Relaxed structures: ScTa11Nb20C16

A second Sc atom was put on Ta sites at different distances from the first, in Sc-doped Ta3Nb5C4. All runs used one cell of 48 atoms, in which the atoms and the lattice relaxed.

ScTa11Nb20C16 (P3m1), relaxed in r2SCAN:
{"group": "P3m1", "cell": {"a": 6.255, "c": 19.92}, "sites": [["C", "1b", "1/3", "2/3", 0.0002], ["C", "1b", "1/3", "2/3", 0.2511], ["C", "1b", "1/3", "2/3", 0.4992], ["C", "1b", "1/3", "2/3", 0.7507], ["C", "3d", 0.3332, 0.1666, 0.2505], ["C", "3d", 0.3332, 0.1666, 0.7508], ["C", "3d", 0.3333, 0.1667, 0.4992], ["C", "3d", 0.3407, 0.1703, 0.9991], ["Nb", "1a", 0, 0, 0.3134], ["Nb", "1a", 0, 0, 0.5626], ["Nb", "1c", "2/3", "1/3", 0.1855], ["Nb", "1c", "2/3", "1/3", 0.6874], ["Nb", "1c", "2/3", "1/3", 0.9349], ["Nb", "3d", 0.1658, 0.3315, 0.9369], ["Nb", "3d", 0.1666, 0.3333, 0.6873], ["Nb", "3d", 0.1682, 0.3364, 0.1885], ["Nb", "3d", 0.5, 0, 0.5626], ["Nb", "3d", 0.5006, 0.0012, 0.3133], ["Sc", "1a", 0, 0, 0.0659], ["Ta", "1a", 0, 0, 0.8126], ["Ta", "1c", "2/3", "1/3", 0.4373], ["Ta", "3d", 0.0001, 0.5, 0.0617], ["Ta", "3d", 0.0002, 0.5001, 0.8128], ["Ta", "3d", 0.1667, 0.3333, 0.4372]]}

ScTa11Nb20C16 (P3m1), relaxed in PBEsol:
{"group": "P3m1", "cell": {"a": 6.213, "c": 19.793}, "sites": [["C", "1b", "1/3", "2/3", 0.2512], ["C", "1b", "1/3", "2/3", 0.4994], ["C", "1b", "1/3", "2/3", 0.7504], ["C", "1b", "1/3", "2/3", 0], ["C", "3d", 0.3331, 0.1665, 0.2504], ["C", "3d", 0.3332, 0.1666, 0.7505], ["C", "3d", 0.3334, 0.1667, 0.4994], ["C", "3d", 0.3398, 0.1699, 0.9991], ["Nb", "1a", 0, 0, 0.313], ["Nb", "1a", 0, 0, 0.5625], ["Nb", "1c", "2/3", "1/3", 0.1858], ["Nb", "1c", "2/3", "1/3", 0.6874], ["Nb", "1c", "2/3", "1/3", 0.9351], ["Nb", "3d", 0, 0.5, 0.5626], ["Nb", "3d", 0.1657, 0.3314, 0.9371], ["Nb", "3d", 0.1667, 0.3334, 0.6873], ["Nb", "3d", 0.1684, 0.3369, 0.1886], ["Nb", "3d", 0.5007, 0.0014, 0.3131], ["Sc", "1a", 0, 0, 0.066], ["Ta", "1a", 0, 0, 0.8125], ["Ta", "1c", "2/3", "1/3", 0.4373], ["Ta", "3d", 0.0002, 0.5001, 0.8127], ["Ta", "3d", 0.1666, 0.3333, 0.4372], ["Ta", "3d", 0.5, 0.0001, 0.0618]]}

ScTa5Nb10C8 (Pm), close pair, relaxed in r2SCAN:
{"group": "Pm", "cell": {"a": 5.432, "b": 3.125, "c": 19.971, "beta": 90.39}, "sites": [["C", "1a", 0.0025, 0, 0.7503], ["C", "1a", 0.9931, 0, 0.2522], ["C", "1a", 0.9976, 0, 0.4995], ["C", "1a", 0.9988, 0, 0.9984], ["C", "1b", 0.4935, 0.5, 0.2514], ["C", "1b", 0.4976, 0.5, 0.4995], ["C", "1b", 0.5025, 0.5, 0.7504], ["C", "1b", 0.5151, 0.5, 0.9962], ["Nb", "1a", 0.3298, 0, 0.3141], ["Nb", "1a", 0.3324, 0, 0.5627], ["Nb", "1a", 0.6626, 0, 0.1876], ["Nb", "1a", 0.6676, 0, 0.6872], ["Nb", "1a", 0.6695, 0, 0.9343], ["Nb", "1b", 0.1558, 0.5, 0.1906], ["Nb", "1b", 0.1676, 0.5, 0.6872], ["Nb", "1b", 0.1736, 0.5, 0.9368], ["Nb", "1b", 0.8272, 0.5, 0.314], ["Nb", "1b", 0.8325, 0.5, 0.5627], ["Sc", "1a", 0.3417, 0, 0.0648], ["Ta", "1a", 0.3373, 0, 0.8121], ["Ta", "1a", 0.6628, 0, 0.4379], ["Ta", "1b", 0.1629, 0.5, 0.4377], ["Ta", "1b", 0.8377, 0.5, 0.8122], ["Ta", "1b", 0.8381, 0.5, 0.0601]]}

ScTa5Nb10C8 (Pm), close pair, relaxed in PBEsol:
{"group": "Pm", "cell": {"a": 5.392, "b": 3.106, "c": 19.843, "beta": 90.23}, "sites": [["C", "1a", 0.0009, 0, 0.75], ["C", "1a", 0.9953, 0, 0.9984], ["C", "1a", 0.9973, 0, 0.2521], ["C", "1a", 0.9997, 0, 0.4997], ["C", "1b", 0.4974, 0.5, 0.2512], ["C", "1b", 0.4997, 0.5, 0.4998], ["C", "1b", 0.5008, 0.5, 0.7501], ["C", "1b", 0.5096, 0.5, 0.9967], ["Nb", "1a", 0.3331, 0, 0.3138], ["Nb", "1a", 0.3339, 0, 0.5626], ["Nb", "1a", 0.6658, 0, 0.9345], ["Nb", "1a", 0.6666, 0, 0.6872], ["Nb", "1a", 0.6675, 0, 0.1878], ["Nb", "1b", 0.1603, 0.5, 0.1907], ["Nb", "1b", 0.1666, 0.5, 0.6872], ["Nb", "1b", 0.1699, 0.5, 0.9369], ["Nb", "1b", 0.8305, 0.5, 0.3138], ["Nb", "1b", 0.834, 0.5, 0.5627], ["Sc", "1a", 0.3368, 0, 0.0648], ["Ta", "1a", 0.3351, 0, 0.812], ["Ta", "1a", 0.6655, 0, 0.4378], ["Ta", "1b", 0.1657, 0.5, 0.4377], ["Ta", "1b", 0.8325, 0.5, 0.0601], ["Ta", "1b", 0.8354, 0.5, 0.8122]]}

ScTa5Nb10C8 (P3m1), middle pair, relaxed in r2SCAN:
{"group": "P3m1", "cell": {"a": 6.264, "c": 19.954}, "sites": [["C", "1b", "1/3", "2/3", 0.0014], ["C", "1b", "1/3", "2/3", 0.2516], ["C", "1b", "1/3", "2/3", 0.4988], ["C", "1b", "1/3", "2/3", 0.75], ["C", "3d", 0.3331, 0.1665, 0.2508], ["C", "3d", 0.3332, 0.1666, 0.4989], ["C", "3d", 0.3414, 0.1707, 0.749], ["C", "3d", 0.3417, 0.1709, 0.9998], ["Nb", "1a", 0, 0, 0.3135], ["Nb", "1a", 0, 0, 0.562], ["Nb", "1c", "2/3", "1/3", 0.186], ["Nb", "1c", "2/3", "1/3", 0.6849], ["Nb", "1c", "2/3", "1/3", 0.9334], ["Nb", "3d", 0.0004, 0.5002, 0.5622], ["Nb", "3d", 0.1656, 0.3313, 0.6873], ["Nb", "3d", 0.1666, 0.3333, 0.9386], ["Nb", "3d", 0.1683, 0.3365, 0.1891], ["Nb", "3d", 0.5007, 0.0014, 0.3134], ["Sc", "1a", 0, 0, 0.0669], ["Sc", "1a", 0, 0, 0.8158], ["Ta", "1c", "2/3", "1/3", 0.4373], ["Ta", "3d", 0.0003, 0.5002, 0.8114], ["Ta", "3d", 0.1666, 0.3332, 0.437], ["Ta", "3d", 0.5006, 0.0012, 0.0621]]}

ScTa5Nb10C8 (P3m1), middle pair, relaxed in PBEsol:
{"group": "P3m1", "cell": {"a": 6.22, "c": 19.824}, "sites": [["C", "1b", "1/3", "2/3", 0.0012], ["C", "1b", "1/3", "2/3", 0.2516], ["C", "1b", "1/3", "2/3", 0.4991], ["C", "1b", "1/3", "2/3", 0.7498], ["C", "3d", 0.3331, 0.1665, 0.2507], ["C", "3d", 0.3332, 0.1666, 0.4992], ["C", "3d", 0.3403, 0.1702, 0.749], ["C", "3d", 0.3405, 0.1702, 0.9998], ["Nb", "1a", 0, 0, 0.3131], ["Nb", "1a", 0, 0, 0.5619], ["Nb", "1c", "2/3", "1/3", 0.1864], ["Nb", "1c", "2/3", "1/3", 0.685], ["Nb", "1c", "2/3", "1/3", 0.9338], ["Nb", "3d", 0.0004, 0.5002, 0.5621], ["Nb", "3d", 0.1656, 0.3312, 0.6872], ["Nb", "3d", 0.1669, 0.3338, 0.9386], ["Nb", "3d", 0.1684, 0.3369, 0.1891], ["Nb", "3d", 0.5007, 0.0014, 0.3132], ["Sc", "1a", 0, 0, 0.0667], ["Sc", "1a", 0, 0, 0.8156], ["Ta", "1c", "2/3", "1/3", 0.4373], ["Ta", "3d", 0.1666, 0.3332, 0.437], ["Ta", "3d", 0.5, 0, 0.8114], ["Ta", "3d", 0.5008, 0.0015, 0.0622]]}

ScTa5Nb10C8 (Cm), far pair, relaxed in r2SCAN:
{"group": "Cm", "cell": {"a": 10.858, "b": 6.259, "c": 19.946, "beta": 90.21}, "sites": [["C", "2a", 0.0003, 0.5, 0.4988], ["C", "2a", 0.0004, 0, 0.4989], ["C", "2a", 0.0016, 0.5, 0.7503], ["C", "2a", 0.4951, 0, 0.0003], ["C", "2a", 0.4977, 0.5, 0.7488], ["C", "2a", 0.4989, 0.5, 0.2514], ["C", "2a", 0.499, 0, 0.2507], ["C", "2a", 0.4992, 0.5, 0.0009], ["C", "4b", 0.2489, 0.25, 0.2507], ["C", "4b", 0.2503, 0.2499, 0.4989], ["C", "4b", 0.2512, 0.2444, 0.9997], ["C", "4b", 0.2535, 0.2558, 0.749], ["Nb", "2a", 0.166, 0.5, 0.3135], ["Nb", "2a", 0.1666, 0, 0.3133], ["Nb", "2a", 0.1672, 0.5, 0.5622], ["Nb", "2a", 0.1673, 0, 0.562], ["Nb", "2a", 0.3312, 0.5, 0.9357], ["Nb", "2a", 0.3317, 0, 0.186], ["Nb", "2a", 0.3332, 0.5, 0.1891], ["Nb", "2a", 0.3335, 0, 0.6872], ["Nb", "2a", 0.3337, 0, 0.9361], ["Nb", "2a", 0.3346, 0.5, 0.6852], ["Nb", "4b", 0.0812, 0.2478, 0.1889], ["Nb", "4b", 0.0818, 0.2537, 0.9386], ["Nb", "4b", 0.0851, 0.2484, 0.6873], ["Nb", "4b", 0.4157, 0.249, 0.3133], ["Nb", "4b", 0.4175, 0.2498, 0.5622], ["Sc", "2a", 0.1667, 0.5, 0.0665], ["Sc", "2a", 0.1685, 0, 0.816], ["Ta", "2a", 0.1665, 0, 0.0623], ["Ta", "2a", 0.1688, 0.5, 0.8114], ["Ta", "2a", 0.3332, 0.5, 0.4371], ["Ta", "2a", 0.3333, 0, 0.4371], ["Ta", "4b", 0.0833, 0.25, 0.437], ["Ta", "4b", 0.4158, 0.2513, 0.0622], ["Ta", "4b", 0.4187, 0.2494, 0.8117]]}

ScTa5Nb10C8 (Cm), far pair, relaxed in PBEsol:
{"group": "Cm", "cell": {"a": 10.778, "b": 6.218, "c": 19.817, "beta": 90.12}, "sites": [["C", "2a", 0, 0.5, 0.4991], ["C", "2a", 0.0001, 0, 0.4991], ["C", "2a", 0.0009, 0.5, 0.75], ["C", "2a", 0.4964, 0, 0.0005], ["C", "2a", 0.4975, 0.5, 0.7489], ["C", "2a", 0.4994, 0.5, 0.2515], ["C", "2a", 0.4995, 0, 0.2506], ["C", "2a", 0.4998, 0.5, 0.0006], ["C", "4b", 0.2493, 0.25, 0.2506], ["C", "4b", 0.25, 0.2498, 0.4992], ["C", "4b", 0.2515, 0.2451, 0.9996], ["C", "4b", 0.2525, 0.255, 0.7491], ["Nb", "2a", 0.1662, 0.5, 0.3131], ["Nb", "2a", 0.1667, 0.5, 0.5621], ["Nb", "2a", 0.1668, 0, 0.5619], ["Nb", "2a", 0.1669, 0, 0.3131], ["Nb", "2a", 0.3322, 0.5, 0.9359], ["Nb", "2a", 0.3323, 0, 0.1864], ["Nb", "2a", 0.3329, 0, 0.6873], ["Nb", "2a", 0.334, 0.5, 0.6852], ["Nb", "2a", 0.3341, 0.5, 0.1893], ["Nb", "2a", 0.3349, 0, 0.9362], ["Nb", "4b", 0.0817, 0.2473, 0.189], ["Nb", "4b", 0.0825, 0.2542, 0.9386], ["Nb", "4b", 0.0845, 0.2484, 0.6873], ["Nb", "4b", 0.4159, 0.249, 0.3132], ["Nb", "4b", 0.417, 0.2498, 0.5621], ["Sc", "2a", 0.1671, 0.5, 0.0665], ["Sc", "2a", 0.1675, 0, 0.8159], ["Ta", "2a", 0.167, 0, 0.0621], ["Ta", "2a", 0.1679, 0.5, 0.8114], ["Ta", "2a", 0.3331, 0.5, 0.4372], ["Ta", "2a", 0.3332, 0, 0.4371], ["Ta", "4b", 0.0831, 0.2501, 0.4371], ["Ta", "4b", 0.4162, 0.2509, 0.0622], ["Ta", "4b", 0.4177, 0.2499, 0.8116]]}
